Relaxed structures: C16Co2F24S8

In C16Co2F24S8, every S atom was replaced by O or Se. Each began in the structure of C16Co2F24S8, and the atoms and the lattice relaxed within its symmetry.

C16Co2F24S8 (P-1), relaxed in r2SCAN+rVV10:
{"group": "P-1", "cell": {"a": 7.859, "b": 9.497, "c": 9.835, "alpha": 101.28, "beta": 97.94, "gamma": 103.3}, "sites": [["C", "2i", 0.0738, 0.1155, 0.3559], ["C", "2i", 0.1103, 0.9822, 0.717], ["C", "2i", 0.2266, 0.3634, 0.0869], ["C", "2i", 0.2303, 0.0728, 0.35], ["C", "2i", 0.2374, 0.9178, 0.279], ["C", "2i", 0.3958, 0.4221, 0.1975], ["C", "2i", 0.4182, 0.7246, 0.9349], ["C", "2i", 0.4471, 0.6169, 0.8091], ["Co", "2i", 0.3616, 0.3987, 0.5185], ["F", "2i", 0.118, 0.4529, 0.104], ["F", "2i", 0.13, 0.8674, 0.1523], ["F", "2i", 0.1328, 0.9962, 0.8563], ["F", "2i", 0.135, 0.2282, 0.0969], ["F", "2i", 0.1389, 0.1195, 0.6923], ["F", "2i", 0.1887, 0.8195, 0.3575], ["F", "2i", 0.2369, 0.9236, 0.6702], ["F", "2i", 0.2574, 0.3497, 0.9551], ["F", "2i", 0.2644, 0.7601, 0.9066], ["F", "2i", 0.4026, 0.9163, 0.2609], ["F", "2i", 0.4144, 0.667, 0.0491], ["F", "2i", 0.4498, 0.1493, 0.0301], ["S", "2i", 0.0863, 0.2882, 0.448], ["S", "2i", 0.2726, 0.5517, 0.6715], ["S", "2i", 0.3773, 0.5351, 0.3509], ["S", "2i", 0.4257, 0.1953, 0.434]]}

C16Co2F24S8 (P-1), relaxed in rVV10:
{"group": "P-1", "cell": {"a": 7.875, "b": 9.502, "c": 9.963, "alpha": 100.97, "beta": 98.42, "gamma": 102.77}, "sites": [["C", "2i", 0.0714, 0.1139, 0.3554], ["C", "2i", 0.1131, 0.9821, 0.7174], ["C", "2i", 0.2232, 0.3679, 0.0882], ["C", "2i", 0.2286, 0.0703, 0.35], ["C", "2i", 0.2372, 0.9153, 0.2805], ["C", "2i", 0.3939, 0.4248, 0.197], ["C", "2i", 0.4211, 0.7248, 0.9336], ["C", "2i", 0.4489, 0.6158, 0.8098], ["Co", "2i", 0.3605, 0.3973, 0.5191], ["F", "2i", 0.112, 0.4582, 0.1079], ["F", "2i", 0.1311, 0.8645, 0.1522], ["F", "2i", 0.1329, 0.23, 0.0975], ["F", "2i", 0.1367, 0.9977, 0.8574], ["F", "2i", 0.1433, 0.1213, 0.6919], ["F", "2i", 0.1855, 0.8155, 0.359], ["F", "2i", 0.2419, 0.9213, 0.6724], ["F", "2i", 0.2491, 0.3558, 0.955], ["F", "2i", 0.2613, 0.7562, 0.9074], ["F", "2i", 0.4054, 0.9123, 0.2653], ["F", "2i", 0.4268, 0.6708, 0.0514], ["F", "2i", 0.451, 0.1448, 0.0368], ["S", "2i", 0.0823, 0.2875, 0.4469], ["S", "2i", 0.2726, 0.5516, 0.6724], ["S", "2i", 0.376, 0.5389, 0.3496], ["S", "2i", 0.4259, 0.1921, 0.4333]]}

C16Co2F24Se8 (P-1), spin-polarized, relaxed in rVV10:
{"group": "P-1", "cell": {"a": 7.947, "b": 9.809, "c": 10.008, "alpha": 99.62, "beta": 96.25, "gamma": 102.53}, "sites": [["C", "2i", 0.0693, 0.1085, 0.3534], ["C", "2i", 0.1085, 0.9805, 0.7188], ["C", "2i", 0.2131, 0.3593, 0.0824], ["C", "2i", 0.2237, 0.0694, 0.3446], ["C", "2i", 0.2411, 0.9303, 0.2614], ["C", "2i", 0.3794, 0.4109, 0.1851], ["C", "2i", 0.4388, 0.7297, 0.9503], ["C", "2i", 0.4671, 0.6254, 0.8285], ["Co", "2i", 0.3575, 0.3954, 0.5309], ["F", "2i", 0.102, 0.4466, 0.1049], ["F", "2i", 0.1247, 0.2261, 0.0914], ["F", "2i", 0.1334, 0.978, 0.8543], ["F", "2i", 0.1337, 0.1201, 0.7063], ["F", "2i", 0.1342, 0.8907, 0.1394], ["F", "2i", 0.2035, 0.8202, 0.3312], ["F", "2i", 0.2392, 0.9311, 0.663], ["F", "2i", 0.243, 0.3545, 0.9503], ["F", "2i", 0.2897, 0.773, 0.9225], ["F", "2i", 0.4074, 0.9388, 0.2344], ["F", "2i", 0.424, 0.6691, 0.0638], ["F", "2i", 0.428, 0.1516, 0.0149], ["Se", "2i", 0.0665, 0.2855, 0.4612], ["Se", "2i", 0.2666, 0.5533, 0.6923], ["Se", "2i", 0.3578, 0.5343, 0.3506], ["Se", "2i", 0.4349, 0.1871, 0.446]]}

C16Co2F24Se8 (P-1), held on the lattice of C16Co2F24S8, spin-polarized, relaxed in r2SCAN+rVV10 (doubtful):
{"group": "P-1", "cell": {"a": 7.857, "b": 9.489, "c": 9.843, "alpha": 101.41, "beta": 97.73, "gamma": 103.32}, "sites": [["C", "2i", 0.0619, 0.0977, 0.351], ["C", "2i", 0.1207, 0.9944, 0.7263], ["C", "2i", 0.2095, 0.3454, 0.074], ["C", "2i", 0.2152, 0.0549, 0.3453], ["C", "2i", 0.224, 0.9041, 0.2671], ["C", "2i", 0.3795, 0.4049, 0.1812], ["C", "2i", 0.4322, 0.731, 0.9575], ["C", "2i", 0.4642, 0.6287, 0.8303], ["Co", "2i", 0.3596, 0.395, 0.5265], ["F", "2i", 0.0986, 0.4335, 0.093], ["F", "2i", 0.1145, 0.8558, 0.1421], ["F", "2i", 0.1226, 0.2101, 0.0859], ["F", "2i", 0.138, 0.0003, 0.8639], ["F", "2i", 0.1554, 0.1342, 0.7081], ["F", "2i", 0.1809, 0.8001, 0.3415], ["F", "2i", 0.2377, 0.3345, 0.9419], ["F", "2i", 0.2488, 0.9358, 0.6796], ["F", "2i", 0.2786, 0.7672, 0.9294], ["F", "2i", 0.3893, 0.907, 0.2443], ["F", "2i", 0.4226, 0.6644, 0.0662], ["F", "2i", 0.4387, 0.142, 0.9999], ["Se", "2i", 0.0666, 0.2853, 0.4507], ["Se", "2i", 0.2647, 0.5531, 0.687], ["Se", "2i", 0.3563, 0.5307, 0.3474], ["Se", "2i", 0.4327, 0.1803, 0.4432]]}

C16Co2F24Se8 (P-1), held on the lattice of C16Co2F24S8, spin-polarized, relaxed in rVV10:
{"group": "P-1", "cell": {"a": 7.876, "b": 9.5, "c": 9.962, "alpha": 100.95, "beta": 98.43, "gamma": 102.77}, "sites": [["C", "2i", 0.0446, 0.0873, 0.3424], ["C", "2i", 0.1381, 0.001, 0.7373], ["C", "2i", 0.1978, 0.042, 0.3399], ["C", "2i", 0.2066, 0.3562, 0.0856], ["C", "2i", 0.207, 0.8923, 0.2614], ["C", "2i", 0.3814, 0.4162, 0.1871], ["C", "2i", 0.4344, 0.7249, 0.9498], ["C", "2i", 0.4618, 0.6163, 0.8272], ["Co", "2i", 0.3483, 0.3854, 0.5202], ["F", "2i", 0.0915, 0.4423, 0.1118], ["F", "2i", 0.1125, 0.8554, 0.1294], ["F", "2i", 0.126, 0.2169, 0.0968], ["F", "2i", 0.1435, 0.7805, 0.3249], ["F", "2i", 0.153, 0.0048, 0.8751], ["F", "2i", 0.1781, 0.1433, 0.7209], ["F", "2i", 0.2231, 0.3492, 0.9509], ["F", "2i", 0.2675, 0.7449, 0.9288], ["F", "2i", 0.2678, 0.9392, 0.6929], ["F", "2i", 0.3779, 0.8893, 0.2536], ["F", "2i", 0.4508, 0.1397, 0.0298], ["F", "2i", 0.4568, 0.6772, 0.0709], ["Se", "2i", 0.0516, 0.2789, 0.4384], ["Se", "2i", 0.2531, 0.5325, 0.6896], ["Se", "2i", 0.3634, 0.543, 0.3557], ["Se", "2i", 0.4188, 0.1683, 0.4364]]}
